Relaxed structures: Hf3STe5

In Hf3STe5, one Te atom in 20 (site 5 of 5) was replaced by As, Se or Sb. All runs used one cell of 36 atoms, in which the atoms and the lattice relaxed.

Hf3STe5 (P3m1), relaxed in r2SCAN+D3(BJ):
{"group": "P3m1", "cell": {"a": 3.908, "c": 19.938}, "sites": [["Hf", "1a", 0, 0, 0.3316], ["Hf", "1a", 0, 0, 0.6739], ["Hf", "1a", 0, 0, 0.9845], ["S", "1b", "1/3", "2/3", 0.9229], ["Te", "1b", "1/3", "2/3", 0.2428], ["Te", "1b", "1/3", "2/3", 0.5851], ["Te", "1c", "2/3", "1/3", 0.0761], ["Te", "1c", "2/3", "1/3", 0.4205], ["Te", "1c", "2/3", "1/3", 0.7628]]}

As substituting for Te (site 5 of 5) in Hf3STe5 (P3m1), 1 in 20, relaxed in r2SCAN+D3(BJ):
{"group": "P3m1", "cell": {"a": 7.78, "c": 19.773}, "sites": [["As", "1a", 0, 0, 0.9336], ["Hf", "1c", "2/3", "1/3", 0.0135], ["Hf", "1c", "2/3", "1/3", 0.3245], ["Hf", "1c", "2/3", "1/3", 0.6719], ["Hf", "3d", 0.1603, 0.3207, 0.0126], ["Hf", "3d", 0.1666, 0.3331, 0.6707], ["Hf", "3d", 0.1667, 0.3335, 0.3248], ["S", "1b", "1/3", "2/3", 0.0735], ["S", "3d", 0.3393, 0.1697, 0.0776], ["Te", "1a", 0, 0, 0.235], ["Te", "1a", 0, 0, 0.5801], ["Te", "1b", "1/3", "2/3", 0.4151], ["Te", "1b", "1/3", "2/3", 0.76], ["Te", "3d", 0.0001, 0.5, 0.9205], ["Te", "3d", 0.0004, 0.5002, 0.2348], ["Te", "3d", 0.3315, 0.1658, 0.761], ["Te", "3d", 0.3335, 0.1667, 0.4149], ["Te", "3d", 0.5005, 0.0009, 0.5807]]}

As substituting for Te (site 5 of 5) in Hf3STe5 (P3m1), 1 in 20, relaxed in rVV10:
{"group": "P3m1", "cell": {"a": 7.855, "c": 19.781}, "sites": [["As", "1a", 0, 0, 0.932], ["Hf", "1c", "2/3", "1/3", 0.0142], ["Hf", "1c", "2/3", "1/3", 0.3242], ["Hf", "1c", "2/3", "1/3", 0.672], ["Hf", "3d", 0.1603, 0.3206, 0.0133], ["Hf", "3d", 0.1666, 0.3331, 0.6705], ["Hf", "3d", 0.1667, 0.3335, 0.3246], ["S", "1b", "1/3", "2/3", 0.0747], ["S", "3d", 0.3392, 0.1696, 0.079], ["Te", "1a", 0, 0, 0.233], ["Te", "1a", 0, 0, 0.5783], ["Te", "1b", "1/3", "2/3", 0.4167], ["Te", "1b", "1/3", "2/3", 0.7616], ["Te", "3d", 0.0002, 0.5001, 0.9195], ["Te", "3d", 0.0006, 0.5003, 0.2328], ["Te", "3d", 0.3311, 0.1655, 0.7627], ["Te", "3d", 0.3336, 0.1668, 0.4164], ["Te", "3d", 0.5006, 0.0011, 0.5789]]}

Se substituting for Te (site 5 of 5) in Hf3STe5 (P3m1), 1 in 20, relaxed in r2SCAN+D3(BJ):
{"group": "P3m1", "cell": {"a": 7.796, "c": 19.903}, "sites": [["Hf", "1c", "2/3", "1/3", 0.0135], ["Hf", "1c", "2/3", "1/3", 0.3258], ["Hf", "1c", "2/3", "1/3", 0.6696], ["Hf", "3d", 0.1642, 0.3285, 0.0136], ["Hf", "3d", 0.1666, 0.3332, 0.6688], ["Hf", "3d", 0.1667, 0.3334, 0.3259], ["S", "1b", "1/3", "2/3", 0.0749], ["S", "3d", 0.3355, 0.1678, 0.0767], ["Se", "1a", 0, 0, 0.9363], ["Te", "1a", 0, 0, 0.2366], ["Te", "1a", 0, 0, 0.5795], ["Te", "1b", "1/3", "2/3", 0.4151], ["Te", "1b", "1/3", "2/3", 0.7578], ["Te", "3d", 0.0001, 0.5001, 0.2366], ["Te", "3d", 0.0007, 0.5004, 0.9219], ["Te", "3d", 0.3321, 0.1661, 0.7584], ["Te", "3d", 0.3334, 0.1667, 0.4151], ["Te", "3d", 0.5003, 0.0007, 0.5799]]}

Se substituting for Te (site 5 of 5) in Hf3STe5 (P3m1), 1 in 20, relaxed in rVV10:
{"group": "P3m1", "cell": {"a": 7.863, "c": 19.919}, "sites": [["Hf", "1c", "2/3", "1/3", 0.0141], ["Hf", "1c", "2/3", "1/3", 0.3253], ["Hf", "1c", "2/3", "1/3", 0.6703], ["Hf", "3d", 0.1642, 0.3283, 0.0141], ["Hf", "3d", 0.1666, 0.3333, 0.6691], ["Hf", "3d", 0.1667, 0.3334, 0.3254], ["S", "1b", "1/3", "2/3", 0.076], ["S", "3d", 0.3355, 0.1677, 0.078], ["Se", "1a", 0, 0, 0.9346], ["Te", "1a", 0, 0, 0.2344], ["Te", "1a", 0, 0, 0.5779], ["Te", "1b", "1/3", "2/3", 0.4165], ["Te", "1b", "1/3", "2/3", 0.7599], ["Te", "3d", 0.0002, 0.5001, 0.2343], ["Te", "3d", 0.0006, 0.5003, 0.9206], ["Te", "3d", 0.3317, 0.1658, 0.7606], ["Te", "3d", 0.3334, 0.1667, 0.4164], ["Te", "3d", 0.5005, 0.0009, 0.5784]]}

Sb substituting for Te (site 5 of 5) in Hf3STe5 (P3m1), 1 in 20, relaxed in r2SCAN+D3(BJ):
{"group": "P3m1", "cell": {"a": 7.79, "c": 19.9}, "sites": [["Hf", "1c", "2/3", "1/3", 0.0154], ["Hf", "1c", "2/3", "1/3", 0.3257], ["Hf", "1c", "2/3", "1/3", 0.6701], ["Hf", "3d", 0.165, 0.33, 0.0153], ["Hf", "3d", 0.1667, 0.3333, 0.6694], ["Hf", "3d", 0.1667, 0.3334, 0.3258], ["S", "1b", "1/3", "2/3", 0.0764], ["S", "3d", 0.3356, 0.1678, 0.0776], ["Sb", "1a", 0, 0, 0.9194], ["Te", "1a", 0, 0, 0.2365], ["Te", "1a", 0, 0, 0.5799], ["Te", "1b", "1/3", "2/3", 0.4151], ["Te", "1b", "1/3", "2/3", 0.7585], ["Te", "3d", 0.0001, 0.5, 0.2365], ["Te", "3d", 0.3322, 0.1661, 0.7587], ["Te", "3d", 0.3333, 0.1667, 0.4151], ["Te", "3d", 0.5002, 0.0004, 0.5799], ["Te", "3d", 0.5005, 0.0009, 0.9226]]}

Sb substituting for Te (site 5 of 5) in Hf3STe5 (P3m1), 1 in 20, relaxed in rVV10:
{"group": "P3m1", "cell": {"a": 7.863, "c": 19.914}, "sites": [["Hf", "1c", "2/3", "1/3", 0.0163], ["Hf", "1c", "2/3", "1/3", 0.3254], ["Hf", "1c", "2/3", "1/3", 0.67], ["Hf", "3d", 0.1651, 0.3302, 0.0162], ["Hf", "3d", 0.1667, 0.3334, 0.6692], ["Hf", "3d", 0.1667, 0.3334, 0.3255], ["S", "1b", "1/3", "2/3", 0.078], ["S", "3d", 0.3356, 0.1678, 0.079], ["Sb", "1a", 0, 0, 0.9182], ["Te", "1a", 0, 0, 0.2345], ["Te", "1a", 0, 0, 0.578], ["Te", "1b", "1/3", "2/3", 0.4167], ["Te", "1b", "1/3", "2/3", 0.7601], ["Te", "3d", 0.0001, 0.5, 0.2345], ["Te", "3d", 0.332, 0.166, 0.7603], ["Te", "3d", 0.3333, "1/6", 0.4166], ["Te", "3d", 0.5002, 0.0005, 0.578], ["Te", "3d", 0.5004, 0.0007, 0.9217]]}
